Relaxed structures: NbPd2

Hydrostatic pressure was applied to NbPd2. The atoms and the lattice relaxed at each pressure.

NbPd2 (Immm), relaxed in HSE12s:
{"group": "Immm", "cell": {"a": 2.825, "b": 3.9, "c": 8.377}, "sites": [["Nb", "2a", 0, 0, 0], ["Pd", "4i", 0, 0, 0.3339]]}

NbPd2 (Immm), at 3 GPa, relaxed in r2SCAN:
{"group": "Immm", "cell": {"a": 2.815, "b": 3.912, "c": 8.371}, "sites": [["Nb", "2a", 0, 0, 0], ["Pd", "4i", 0, 0, 0.3335]]}

NbPd2 (Immm), at 3 GPa, relaxed in PBEsol:
{"group": "Immm", "cell": {"a": 2.791, "b": 3.895, "c": 8.309}, "sites": [["Nb", "2a", 0, 0, 0], ["Pd", "4i", 0, 0, 0.3336]]}

NbPd2 (Immm), at 3 GPa, relaxed in HSE06:
{"group": "Immm", "cell": {"a": 2.812, "b": 3.893, "c": 8.35}, "sites": [["Nb", "2a", 0, 0, 0], ["Pd", "4i", 0, 0, 0.3338]]}

NbPd2 (Immm), at 3 GPa, relaxed in HSE12s:
{"group": "Immm", "cell": {"a": 2.808, "b": 3.889, "c": 8.336}, "sites": [["Nb", "2a", 0, 0, 0], ["Pd", "4i", 0, 0, 0.3337]]}

NbPd2 (Immm), at 6 GPa, relaxed in r2SCAN:
{"group": "Immm", "cell": {"a": 2.8, "b": 3.9, "c": 8.333}, "sites": [["Nb", "2a", 0, 0, 0], ["Pd", "4i", 0, 0, 0.3334]]}

NbPd2 (Immm), at 6 GPa, relaxed in PBEsol:
{"group": "Immm", "cell": {"a": 2.777, "b": 3.883, "c": 8.274}, "sites": [["Nb", "2a", 0, 0, 0], ["Pd", "4i", 0, 0, 0.3335]]}

NbPd2 (Immm), at 6 GPa, relaxed in HSE06:
{"group": "Immm", "cell": {"a": 2.796, "b": 3.884, "c": 8.311}, "sites": [["Nb", "2a", 0, 0, 0], ["Pd", "4i", 0, 0, 0.3336]]}

NbPd2 (Immm), at 6 GPa, relaxed in HSE12s:
{"group": "Immm", "cell": {"a": 2.793, "b": 3.879, "c": 8.298}, "sites": [["Nb", "2a", 0, 0, 0], ["Pd", "4i", 0, 0, 0.3335]]}

NbPd2 (Immm), at 9 GPa, relaxed in r2SCAN:
{"group": "Immm", "cell": {"a": 2.786, "b": 3.888, "c": 8.298}, "sites": [["Nb", "2a", 0, 0, 0], ["Pd", "4i", 0, 0, 0.3333]]}

NbPd2 (Immm), at 9 GPa, relaxed in PBEsol:
{"group": "Immm", "cell": {"a": 2.764, "b": 3.871, "c": 8.241}, "sites": [["Nb", "2a", 0, 0, 0], ["Pd", "4i", 0, 0, 0.3334]]}

NbPd2 (Immm), at 9 GPa, relaxed in HSE06:
{"group": "Immm", "cell": {"a": 2.781, "b": 3.875, "c": 8.275}, "sites": [["Nb", "2a", 0, 0, 0], ["Pd", "4i", 0, 0, 0.3335]]}

NbPd2 (Immm), at 9 GPa, relaxed in HSE12s:
{"group": "Immm", "cell": {"a": 2.778, "b": 3.869, "c": 8.262}, "sites": [["Nb", "2a", 0, 0, 0], ["Pd", "4i", 0, 0, 0.3334]]}

NbPd2 (Immm), at 12 GPa, relaxed in r2SCAN:
{"group": "Immm", "cell": {"a": 2.773, "b": 3.877, "c": 8.265}, "sites": [["Nb", "2a", 0, 0, 0], ["Pd", "4i", 0, 0, 0.3332]]}

NbPd2 (Immm), at 12 GPa, relaxed in PBEsol:
{"group": "Immm", "cell": {"a": 2.752, "b": 3.861, "c": 8.21}, "sites": [["Nb", "2a", 0, 0, 0], ["Pd", "4i", 0, 0, 0.3334]]}

NbPd2 (Immm), at 12 GPa, relaxed in HSE06:
{"group": "Immm", "cell": {"a": 2.766, "b": 3.866, "c": 8.241}, "sites": [["Nb", "2a", 0, 0, 0], ["Pd", "4i", 0, 0, 0.3334]]}

NbPd2 (Immm), at 12 GPa, relaxed in HSE12s:
{"group": "Immm", "cell": {"a": 2.765, "b": 3.859, "c": 8.228}, "sites": [["Nb", "2a", 0, 0, 0], ["Pd", "4i", 0, 0, 0.3333]]}
